InAsS4 (P2/m)

This crystal was built from InVS4 (P2/m; itself made from HfS2 by substitution) by replacing V by As.

How was it computed?
We optimised the atoms and lattice with plane-wave PBE+D3(BJ) in VASP, keeping the symmetry.

Computing times, on virtual CPUs of a shared server
Method | k-points | One run
PBE+D3(BJ) (VASP) | 7×11×6 | 2.3 min on 1 CPU
One run is the wall time to compute the 6-atom cell from scratch, at fixed geometry with those k-points, plus any analysis of its bands, orbitals and charges, which differs between methods.

The density of states is a broadened average over interpolated bands, and can be 20% or more from the value at the Fermi level itself. The orbitals' densities at the program's own Fermi level add up to more than the PBE+D3(BJ) density of states. Two such values in three are over 10% too low, and some by half. The formation energy's elemental references include the S8 molecule.

Where are the atoms?
data_InAsS4
_symmetry_space_group_name_H-M 'P2/m'
_symmetry_Int_Tables_number 10
_cell_length_a 5.565
_cell_length_b 3.53
_cell_length_c 6.249
_cell_angle_alpha 90
_cell_angle_beta 91.86
_cell_angle_gamma 90
loop_
_atom_site_label
_atom_site_fract_x
_atom_site_fract_y
_atom_site_fract_z
S1 0.2638 0.5 0.7004
S2 0.2574 0 0.1564
As1 0 0.5 0
In1 0 0 0.5

What does the calculation predict?
Formation energy (eV/atom): PBE+D3(BJ) gives −0.199
Volume per atom (Å³): PBE+D3(BJ) gives 20.45
Density of states at E_F (states/eV per atom): PBE+D3(BJ) gives 0.27

It has no band gap in PBE+D3(BJ), and the states at the Fermi level are mainly S p.